Relaxed structures: NbB

Films of NbB with (001) faces were cut to different thicknesses. Each has the bulk's composition, and bare surfaces. The in-plane lattice was held at the bulk's, and all atoms relaxed.

The (001) surface of NbB (Cmcm), 4.7 Å film, relaxed in PBEsol:
6
Lattice="3.2766 0 0 -1.6383 4.3451 0 0 0 16.1515" pbc="T T F"
B 1.638 0.452 6.61
Nb 1.638 3.146 6.564
Nb -0.001 1.3 8.076
B -0.001 3.786 8.076
B 1.638 0.452 9.541
Nb 1.638 3.146 9.587

The (001) surface of NbB (Cmcm), 4.7 Å film, relaxed in r2SCAN:
6
Lattice="3.2962 0 0 -1.6481 4.3733 0 0 0 16.1515" pbc="T T F"
B 1.648 0.446 6.602
Nb 1.648 3.178 6.555
Nb -0.001 1.305 8.076
B -0.001 3.81 8.076
B 1.648 0.446 9.55
Nb 1.648 3.178 9.596

The (001) surface of NbB (Cmcm), 6.3 Å film, relaxed in PBEsol:
8
Lattice="3.2766 0 0 -1.6383 4.3451 0 0 0 17.7273" pbc="T T F"
B 1.638 0.396 6.611
Nb 1.638 3.139 6.562
Nb -0.001 1.263 8.029
B -0.001 3.794 8.106
B 1.638 0.551 9.621
Nb 1.638 3.082 9.699
B -0.001 3.949 11.116
Nb -0.001 1.206 11.166

The (001) surface of NbB (Cmcm), 6.3 Å film, relaxed in r2SCAN:
8
Lattice="3.2962 0 0 -1.6481 4.3733 0 0 0 17.7273" pbc="T T F"
B 1.647 0.388 6.599
Nb 1.647 3.169 6.551
Nb -0.001 1.268 8.021
B -0.001 3.819 8.107
B 1.647 0.554 9.62
Nb 1.647 3.106 9.706
B -0.001 3.985 11.128
Nb -0.001 1.204 11.176

The (001) surface of NbB (Cmcm), 7.9 Å film, relaxed in PBEsol:
10
Lattice="3.2766 0 0 -1.6383 4.3451 0 0 0 19.3031" pbc="T T F"
B 1.637 0.43 6.622
Nb 1.637 3.148 6.566
Nb -0.001 1.284 8.035
B -0.001 3.812 8.1
B 1.637 0.517 9.652
Nb 1.637 3.108 9.652
B -0.001 3.812 11.204
Nb -0.001 1.284 11.268
B 1.637 0.43 12.681
Nb 1.637 3.148 12.737

The (001) surface of NbB (Cmcm), 7.9 Å film, relaxed in r2SCAN:
10
Lattice="3.2962 0 0 -1.6481 4.3733 0 0 0 19.3031" pbc="T T F"
B 1.647 0.423 6.607
Nb 1.647 3.178 6.552
Nb -0.001 1.29 8.022
B -0.001 3.839 8.096
B 1.647 0.517 9.652
Nb 1.647 3.132 9.652
B -0.001 3.839 11.207
Nb -0.001 1.29 11.281
B 1.647 0.423 12.696
Nb 1.647 3.178 12.751

The (001) surface of NbB (Cmcm), 9.5 Å film, relaxed in PBEsol:
12
Lattice="3.2766 0 0 -1.6383 4.3451 0 0 0 20.8789" pbc="T T F"
B 1.637 0.414 6.624
Nb 1.637 3.144 6.566
Nb -0.001 1.28 8.025
B -0.001 3.802 8.112
B 1.637 0.504 9.648
Nb 1.637 3.094 9.657
Nb -0.001 1.251 11.221
B -0.001 3.841 11.231
B 1.637 0.543 12.767
Nb 1.637 3.065 12.854
Nb -0.001 1.202 14.312
B -0.001 3.931 14.255

The (001) surface of NbB (Cmcm), 9.5 Å film, relaxed in r2SCAN:
12
Lattice="3.2962 0 0 -1.6481 4.3733 0 0 0 20.8789" pbc="T T F"
Nb 1.647 3.171 6.549
B 1.647 0.405 6.606
Nb -0.001 1.286 8.007
B -0.001 3.828 8.106
B 1.647 0.504 9.644
Nb 1.647 3.117 9.654
Nb -0.001 1.257 11.225
B -0.001 3.87 11.235
B 1.647 0.546 12.772
Nb 1.647 3.087 12.872
Nb -0.001 1.202 14.33
B -0.001 3.968 14.272
